Relaxed structures: InGa3Sb4

One point defect at a time was put into InGa3Sb4: In-on-Ga antisite (site 6 of 6); Sb vacancy (site 5 of 8); Sb vacancy (site 8 of 8). The perfect cell has 48 atoms. Its lattice was held, and the atoms relaxed.

InGa3Sb4 (R3m), relaxed in PBEsol:
{"group": "R3m", "cell": {"a": 4.395, "c": 86.203}, "sites": [["Ga", "3a", 0, 0, 0.0012], ["Ga", "3a", 0, 0, 0.1228], ["Ga", "3a", 0, 0, 0.3751], ["Ga", "3a", 0, 0, 0.6273], ["Ga", "3a", 0, 0, 0.7489], ["Ga", "3a", 0, 0, 0.875], ["In", "3a", 0, 0, 0.2508], ["In", "3a", 0, 0, 0.4985], ["Sb", "3a", 0, 0, 0.0921], ["Sb", "3a", 0, 0, 0.2182], ["Sb", "3a", 0, 0, 0.3443], ["Sb", "3a", 0, 0, 0.4659], ["Sb", "3a", 0, 0, 0.5967], ["Sb", "3a", 0, 0, 0.7182], ["Sb", "3a", 0, 0, 0.8444], ["Sb", "3a", 0, 0, 0.9705]]}

A neutral In-on-Ga antisite (site 6 of 6) in InGa3Sb4 (R3m), 48-atom cell, relaxed in PBEsol:
48
Lattice="-6.5927 -3.8063 0 6.5927 -3.8063 0 2.1976 1.2688 28.7342" pbc="T T T"
Ga -2.198 -3.789 0.149
Ga 2.183 -3.815 0.149
Ga 0.015 -0.009 0.149
Sb -0.01 -5.081 0.985
Sb 4.395 -5.064 0.986
Sb 2.207 -1.275 0.986
Ga -0.006 -5.078 3.628
Ga 4.395 -5.068 3.629
Ga 2.204 -1.272 3.629
Sb -4.395 -2.537 4.457
Sb 0 -2.538 4.457
Sb 4.396 -2.537 4.476
Ga -4.396 -2.537 7.101
Ga 0 -2.538 7.101
Ga 4.396 -2.537 7.115
Sb -2.198 -3.804 7.943
Sb 2.197 -3.807 7.943
Sb 0.002 -0.002 7.943
Ga -2.2 -3.803 10.583
Ga 2.199 -3.806 10.584
Ga 0.002 -0.003 10.583
Sb -0.001 -5.075 11.414
Sb 4.395 -5.074 11.427
Sb 2.199 -1.269 11.427
In 0 -5.075 14.212
In -2.197 -1.268 14.23
In 2.198 -1.269 14.23
Sb 2.192 -6.341 15.301
Sb 0 -2.544 15.301
Sb 4.401 -2.534 15.303
Ga 2.191 -6.34 17.933
Ga 0 -2.545 17.933
Ga 4.402 -2.534 17.935
Sb -2.209 -3.8 18.773
Sb 2.208 -3.8 18.773
Sb 0 -0.013 18.773
In -2.23 -3.788 21.576
In 2.229 -3.788 21.577
In 0 -0.037 21.576
Sb 0 -5.075 22.542
Sb -2.198 -1.269 22.707
Sb 2.198 -1.269 22.707
In 0 -5.075 25.321
Ga -2.198 -1.269 25.35
Ga 2.197 -1.269 25.35
Sb -4.303 -2.591 26.241
Sb 4.302 -2.591 26.241
Sb 0 -2.431 26.241

A neutral In-on-Ga antisite (site 6 of 6) in InGa3Sb4 (R3m), 48-atom cell, relaxed in r2SCAN:
48
Lattice="-6.6169 -3.8202 0 6.6169 -3.8202 0 2.2056 1.2734 28.8794" pbc="T T T"
Ga -2.206 -3.802 0.139
Ga 2.19 -3.829 0.138
Ga 0.016 -0.009 0.139
Sb -0.01 -5.099 0.987
Sb 4.411 -5.082 0.987
Sb 2.216 -1.279 0.987
Ga -0.006 -5.097 3.638
Ga 4.411 -5.087 3.639
Ga 2.211 -1.277 3.639
Sb -4.411 -2.547 4.481
Sb 0 -2.547 4.481
Sb 4.412 -2.547 4.498
Ga -4.411 -2.547 7.135
Ga 0 -2.547 7.135
Ga 4.412 -2.547 7.147
Sb -2.206 -3.818 7.987
Sb 2.205 -3.821 7.987
Sb 0.002 -0.001 7.987
Ga -2.207 -3.818 10.639
Ga 2.206 -3.82 10.639
Ga 0.001 -0.002 10.639
Sb 0 -5.094 11.482
Sb 4.411 -5.093 11.49
Sb 2.206 -1.274 11.49
In 0 -5.094 14.299
In -2.206 -1.273 14.312
In 2.206 -1.274 14.312
Sb 2.201 -6.365 15.382
Sb 0 -2.552 15.382
Sb 4.416 -2.544 15.382
Ga 2.2 -6.364 18.024
Ga 0 -2.553 18.024
Ga 4.417 -2.544 18.024
Sb -2.216 -3.814 18.871
Sb 2.216 -3.814 18.87
Sb 0 -0.012 18.871
In -2.238 -3.802 21.692
In 2.238 -3.801 21.692
In 0 -0.037 21.692
Sb 0 -5.094 22.651
Sb -2.206 -1.274 22.822
Sb 2.205 -1.273 22.822
In 0 -5.094 25.439
Ga -2.206 -1.274 25.475
Ga 2.205 -1.274 25.475
Sb -4.318 -2.601 26.368
Sb 4.318 -2.601 26.368
Sb 0 -2.439 26.368

A neutral Sb vacancy (site 5 of 8) in InGa3Sb4 (R3m), 48-atom cell, relaxed in PBEsol:
47
Lattice="-6.5927 -3.8063 0 6.5927 -3.8063 0 2.1976 1.2688 28.7342" pbc="T T T"
Ga -2.2 -3.808 0.081
Ga 2.197 -3.807 0.083
Ga -0.001 0 0.083
Sb -0.001 -5.074 0.952
Sb -2.197 -1.27 0.952
Sb 2.194 -1.271 0.953
Ga -0.004 -5.073 3.625
Ga -2.198 -1.273 3.625
Ga 2.191 -1.273 3.627
Sb -4.398 -2.54 4.485
Sb -0.005 -2.54 4.51
Sb 4.391 -2.539 4.485
Ga -4.399 -2.541 7.155
Ga -0.007 -2.542 7.194
Ga 4.39 -2.539 7.155
Sb -2.218 -3.818 8.043
Sb 2.206 -3.817 8.029
Sb 6.588 -3.793 8.029
Ga -2.194 -3.804 10.723
Ga 2.182 -3.803 10.701
Ga -0.005 -0.015 10.701
Sb -0.001 -5.059 11.588
Sb -2.184 -1.277 11.588
Sb 2.168 -1.286 11.592
In 0.076 -4.508 14.45
In 1.622 -1.601 14.443
In -1.669 -1.486 14.45
Sb -4.345 -2.591 15.093
Sb 4.373 -2.467 15.093
Ga -4.386 -2.545 17.718
Ga 4.393 -2.526 17.718
Ga 0 -2.537 18.087
Sb -2.234 -3.827 18.686
Sb 2.241 -3.831 18.658
Sb 6.593 -3.756 18.658
In -2.184 -3.798 21.528
In 2.193 -3.801 21.505
In 0.002 -0.007 21.505
Sb 0.007 -5.08 22.613
Sb 4.395 -5.066 22.613
Sb 2.2 -1.267 22.609
Ga 0.003 -5.078 25.279
Ga 4.394 -5.071 25.279
Ga 2.199 -1.268 25.277
Sb -4.393 -2.538 26.145
Sb -0.002 -2.538 26.138
Sb 4.396 -2.536 26.145

A neutral Sb vacancy (site 5 of 8) in InGa3Sb4 (R3m), 48-atom cell, relaxed in r2SCAN:
47
Lattice="-6.6169 -3.8202 0 6.6169 -3.8202 0 2.2056 1.2734 28.8794" pbc="T T T"
Ga -2.208 -3.822 0.09
Ga 2.204 -3.82 0.088
Ga 0 -0.001 0.088
Sb -0.001 -5.094 0.954
Sb -2.207 -1.274 0.954
Sb 2.201 -1.276 0.958
Ga -0.009 -5.097 3.631
Ga -2.213 -1.279 3.631
Ga 2.192 -1.281 3.636
Sb -4.419 -2.554 4.491
Sb -0.015 -2.555 4.511
Sb 4.401 -2.55 4.491
Ga -4.423 -2.559 7.166
Ga -0.025 -2.561 7.197
Ga 4.395 -2.551 7.166
Sb 2.199 -3.835 8.025
Sb 6.601 -3.819 8.025
Sb -2.239 -3.84 8.069
Ga 2.17 -3.822 10.695
Ga -0.019 -0.03 10.695
Ga -2.233 -3.836 10.764
Sb -0.012 -5.101 11.579
Sb -2.218 -1.28 11.579
Sb 2.142 -1.31 11.625
In 0.225 -4.662 14.442
In -1.719 -1.294 14.442
In 1.496 -1.683 14.47
Sb -4.272 -2.689 15.2
Sb 4.358 -2.355 15.2
Ga -4.373 -2.554 17.826
Ga 4.424 -2.51 17.826
Ga 0.021 -2.535 18.377
Sb -2.228 -3.833 18.846
Sb 2.277 -3.843 18.784
Sb 6.633 -3.747 18.784
In -2.19 -3.811 21.699
In 2.224 -3.817 21.65
In 6.629 -3.806 21.65
Sb 2.208 -1.272 22.75
Sb 0.023 -5.086 22.76
Sb 4.43 -5.077 22.76
Ga 0.01 -5.093 25.431
Ga 4.417 -5.085 25.431
Ga 2.209 -1.272 25.424
Sb -4.403 -2.546 26.29
Sb 0.003 -2.545 26.289
Sb 4.416 -2.541 26.29

A neutral Sb vacancy (site 8 of 8) in InGa3Sb4 (R3m), 48-atom cell, relaxed in PBEsol:
47
Lattice="-6.5927 -3.8063 0 6.5927 -3.8063 0 2.1976 1.2688 28.7342" pbc="T T T"
Ga 2.198 -3.806 0.038
Ga 0 0 0.038
Sb -4.247 -4.989 0.667
Sb -0.148 -4.99 0.667
Sb -2.198 -1.44 0.667
Ga -0.048 -5.046 3.343
Ga -2.196 -1.325 3.343
Ga 2.248 -1.24 3.343
Sb 2.17 -6.327 4.265
Sb 4.396 -2.57 4.265
Sb 0.03 -2.52 4.265
Ga 2.186 -6.336 6.943
Ga 4.396 -2.552 6.943
Ga 0.014 -2.53 6.945
Sb -2.198 -3.806 7.821
Sb 2.199 -3.806 7.859
Sb 0.001 0.001 7.859
Ga -2.197 -3.806 10.511
Ga 2.199 -3.806 10.538
Ga 0.001 0.001 10.538
Sb -0.002 -5.071 11.43
Sb -2.195 -1.272 11.43
Sb 2.201 -1.267 11.429
In 0 -5.067 14.28
In -2.19 -1.273 14.28
In 2.195 -1.27 14.28
Sb 2.198 -6.342 15.414
Sb 0.003 -2.536 15.438
Sb 4.396 -2.538 15.414
Ga 2.197 -6.343 18.096
Ga 0 -2.538 18.133
Ga 4.395 -2.539 18.096
Sb -2.211 -3.814 18.999
Sb 2.209 -3.813 19.001
Sb 6.593 -3.793 19.001
In -2.207 -3.811 21.87
In 2.2 -3.811 21.87
In 6.59 -3.801 21.87
Sb -0.003 -5.038 23.055
Sb -2.167 -1.29 23.055
Sb 2.161 -1.29 23.055
Ga -0.001 -4.739 25.785
Ga -1.908 -1.438 25.785
Ga 1.904 -1.438 25.787
Sb -4.397 -2.538 26.129
Sb 4.394 -2.539 26.129
Ga -0.001 -2.538 27.55
